Relaxed structures: Ga4PAs3

A uniaxial stress strained Ga4PAs3 along [0001]. Positive strain is tensile. Indices refer to the conventional cell of the ordered crystal (R3m). On the cubic axes of the simpler crystal in which P and As aren't told apart, [0001] is of the type <111>. The atoms and the rest of the lattice relaxed, so that the only stress is the imposed one.

Ga4PAs3 (R3m), -1.5% uniaxial strain along [0001], relaxed in PBE (VASP):
{"group": "R3m", "cell": {"a": 4.032, "c": 38.801}, "sites": [["As", "3a", 0, 0, 0.3139], ["As", "3a", 0, 0, 0.5627], ["As", "3a", 0, 0, 0.8115], ["Ga", "3a", 0, 0, 0.0017], ["Ga", "3a", 0, 0, 0.2504], ["Ga", "3a", 0, 0, 0.4992], ["Ga", "3a", 0, 0, 0.7479], ["P", "3a", 0, 0, 0.0627]]}

Ga4PAs3 (R3m), -3% uniaxial strain along [0001], relaxed in PBE (VASP):
{"group": "R3m", "cell": {"a": 4.044, "c": 38.21}, "sites": [["As", "3a", 0, 0, 0.3141], ["As", "3a", 0, 0, 0.5629], ["As", "3a", 0, 0, 0.8117], ["Ga", "3a", 0, 0, 0.0014], ["Ga", "3a", 0, 0, 0.2502], ["Ga", "3a", 0, 0, 0.499], ["Ga", "3a", 0, 0, 0.7477], ["P", "3a", 0, 0, 0.063]]}

Ga4PAs3 (R3m), -4.5% uniaxial strain along [0001], relaxed in PBE (VASP):
{"group": "R3m", "cell": {"a": 4.057, "c": 37.619}, "sites": [["As", "3a", 0, 0, 0.188], ["As", "3a", 0, 0, 0.4368], ["As", "3a", 0, 0, 0.6857], ["Ga", "3a", 0, 0, 0.2525], ["Ga", "3a", 0, 0, 0.5013], ["Ga", "3a", 0, 0, 0.7501], ["Ga", "3a", 0, 0, 0.9988], ["P", "3a", 0, 0, 0.9367]]}

Ga4PAs3 (R3m), -4.5% uniaxial strain along [0001], other dimensions held, relaxed in PBE (VASP):
{"group": "R3m", "cell": {"a": 4.021, "c": 37.619}, "sites": [["As", "3a", 0, 0, 0.1881], ["As", "3a", 0, 0, 0.4369], ["As", "3a", 0, 0, 0.6858], ["Ga", "3a", 0, 0, 0.2525], ["Ga", "3a", 0, 0, 0.5012], ["Ga", "3a", 0, 0, 0.75], ["Ga", "3a", 0, 0, 0.9987], ["P", "3a", 0, 0, 0.9368]]}
